Relaxed structures: HfPtSi

One point defect at a time was put into HfPtSi: Si vacancy; Pt vacancy; Si-on-Hf antisite. The perfect cell has 24 atoms. Its lattice was held, and the atoms relaxed.

A neutral Si vacancy in HfPtSi (Pnma), 24-atom cell, relaxed in PBE (VASP):
23
Lattice="-6.5878 3.9077 0 6.5878 3.9077 0 0 -3.9077 -7.5666" pbc="T T T"
Pt -0.992 -0.979 -7.06
Pt -0.992 2.933 -7.06
Si 1.554 -0.956 -6.661
Si 1.554 2.91 -6.661
Hf -3.131 0.977 -6.211
Hf 3.434 0.977 -6.191
Hf 0.174 0.977 -5.129
Hf 0.263 4.885 -5.114
Si -1.721 -0.983 -4.692
Si -1.721 2.937 -4.692
Pt -4.304 2.837 -4.243
Pt 2.284 3.024 -4.243
Pt -2.286 0.977 -3.298
Pt 4.356 0.977 -3.279
Si 1.785 0.977 -2.895
Hf -0.109 -0.973 -2.402
Hf -0.109 2.927 -2.402
Hf -3.512 2.796 -1.401
Hf 3.075 3.065 -1.401
Si -1.559 0.977 -0.922
Si -1.626 4.885 -0.93
Pt 0.912 4.885 -0.564
Pt 0.959 0.977 -0.497

A neutral Pt vacancy in HfPtSi (Pnma), 24-atom cell, relaxed in PBE (VASP):
23
Lattice="-6.5878 3.9077 0 6.5878 3.9077 0 0 -3.9077 -7.5666" pbc="T T T"
Pt -1.014 -0.977 -7.085
Pt -0.949 2.931 -7.077
Si 1.572 2.931 -6.66
Si 1.577 -0.977 -6.51
Hf -3.14 1 -6.194
Hf 3.448 0.954 -6.194
Hf 0.162 0.995 -5.15
Hf 0.162 4.866 -5.15
Si -1.683 -0.977 -4.689
Si -1.788 2.931 -4.684
Pt 2.319 2.931 -4.283
Pt -2.325 0.98 -3.3
Pt 4.263 0.974 -3.3
Si 1.776 0.879 -2.919
Si 1.776 4.983 -2.919
Hf -0.104 -0.977 -2.431
Hf -0.16 2.931 -2.424
Hf -3.48 2.931 -1.346
Hf 3.084 2.931 -1.349
Si -1.584 0.959 -0.925
Si -1.584 4.902 -0.925
Pt 0.961 1.008 -0.507
Pt 0.961 4.854 -0.507

A neutral Si-on-Hf antisite in HfPtSi (Pnma), 24-atom cell, relaxed in PBE (VASP):
24
Lattice="-6.5878 3.9077 0 6.5878 3.9077 0 0 -3.9077 -7.5666" pbc="T T T"
Pt -1.019 -0.933 -7.102
Pt -1.019 2.887 -7.102
Si 1.476 -1.019 -6.649
Si 1.476 2.973 -6.649
Hf 3.423 0.977 -6.252
Hf -3.162 0.977 -6.231
Hf 0.128 0.977 -5.133
Si -1.665 -1.051 -4.753
Si -1.665 3.005 -4.753
Si 0.506 4.885 -4.743
Pt -4.279 2.928 -4.302
Pt 2.309 2.933 -4.302
Pt -2.319 0.977 -3.315
Pt 4.2 0.977 -3.308
Si 1.696 0.977 -2.893
Si 1.833 4.885 -2.728
Hf -0.169 -1.005 -2.483
Hf -0.169 2.959 -2.483
Hf 3.112 2.9 -1.339
Hf -3.476 2.962 -1.339
Si -1.577 4.885 -0.96
Si -1.566 0.977 -0.949
Pt 0.963 0.977 -0.576
Pt 0.963 4.885 -0.453
